La2PdPtAl2N2 (P21/m)

This crystal was modelled from LaPtGaN (P4/nmm) by making a 2 + 2 superlattice of Pt and Pd (100) planes (on the ordered crystal's own axes), then replacing Ga by Al.

VASP relaxed the cell in r2SCAN, with PBE PAW potentials (N, Al, Pd, La, Pt), a 520 eV cutoff, Gaussian smearing of 0.1 eV. A copy was also relaxed with PBEsol (VASP) and the machine-learned potential PET-OMat-S.

Computing times, on virtual CPUs of a shared Intel Xeon server
Method | k-points | One run
r2SCAN (VASP) | 8×4×3 | 3.5 min on 16 CPUs
PBEsol (VASP) | 8×4×3 | 3.7 min on 12 CPUs
PET-OMat-S | n/a | under 1 s on 1 CPU
One run is the wall time to compute the 16-atom cell from scratch, at fixed geometry with those k-points, plus any analysis of its bands, orbitals and charges, which differs between methods.

The density of states is a broadened average over interpolated bands, and can be 20% or more from the value at the Fermi level itself. The k-mesh alone can make changes of about 3% in the density of states, so its trend here is hardly resolved.

The crystal is monoclinic (P21/m). Its primitive cell in fractional coordinates:
a, b, c = 3.977, 7.942, 8.854 Å; α, β, γ = 89.98°, 90°, 90°
N 0 0.7498 0.6246
N 0 0.2498 0.6246
N 0.5 0.0002 0.3754
N 0.5 0.5002 0.3754
Al 0 0.7489 0.8346
Al 0 0.2509 0.8352
Al 0.5 0.0011 0.1654
Al 0.5 0.4991 0.1648
La 0 0.749 0.3567
La 0 0.2509 0.3557
La 0.5 0.001 0.6433
La 0.5 0.4991 0.6443
Pd 0 0.9984 0.9997
Pd 0.5 0.7516 0.0003
Pt 0 0.5015 0.001
Pt 0.5 0.2485 0.999

Formation energy (eV/atom): r2SCAN gives −1.319, PBEsol gives −1.198, PET-OMat-S gives −1.182
Volume per atom (Å³): r2SCAN gives 17.48, PBEsol gives 17.11, PET-OMat-S gives 17.71
Bulk modulus (GPa): PET-OMat-S gives 118
Density of states within 0.4 eV of E_F (states/eV per atom): r2SCAN gives 0.33, PBEsol gives 0.35

It has no band gap in r2SCAN.

At 0 K, PET-OMat-S finds no imaginary vibration in a supercell of 32 atoms.